Relaxed structures: Mg3ZnO4

The Mg and Zn atoms of Mg3ZnO4 were arranged in different patterns on the sites that they share. All patterns used one cell of 16 atoms with 8 of these sites, and the atoms and the lattice relaxed.

Mg3ZnO4 (C2/m), C2/m order with 42% unlike pairs, relaxed in PBE (VASP):
{"group": "C2/m", "cell": {"a": 10.01, "b": 3.022, "c": 5.228, "beta": 100.08}, "sites": [["Mg", "2c", 0, 0, 0.5], ["Mg", "4i", 0.2475, 0, 0.2486], ["O", "4i", 0.126, 0.5, 0.3799], ["O", "4i", 0.1287, 0, 0.8714], ["Zn", "2b", 0, 0.5, 0]]}

Mg3ZnO4 (C2/m), C2/m order with 46% unlike pairs, relaxed in PBE (VASP):
{"group": "C2/m", "cell": {"a": 10.461, "b": 6.039, "c": 5.232, "beta": 109.45}, "sites": [["Mg", "4i", 0.126, 0.5, 0.2548], ["Mg", "8j", 0.1249, 0.2495, 0.75], ["O", "2c", 0, 0, 0.5], ["O", "2d", 0, 0.5, 0.5], ["O", "4f", 0.25, 0.25, 0.5], ["O", "4g", 0, 0.257, 0], ["O", "4i", 0.2485, 0.5, 0.0056], ["Zn", "4i", 0.1243, 0, 0.2447]]}

Mg3ZnO4 (C2/c), relaxed in PBE (VASP):
{"group": "C2/c", "cell": {"a": 10.453, "b": 6.039, "c": 5.234, "beta": 109.51}, "sites": [["Mg", "4e", 0, 0.1257, 0.25], ["Mg", "8f", 0.2489, 0.3751, 0.2452], ["O", "8f", 0.1268, 0.1213, 0.0045], ["O", "8f", 0.1279, 0.3716, 0.4987], ["Zn", "4e", 0, 0.3744, 0.75]]}
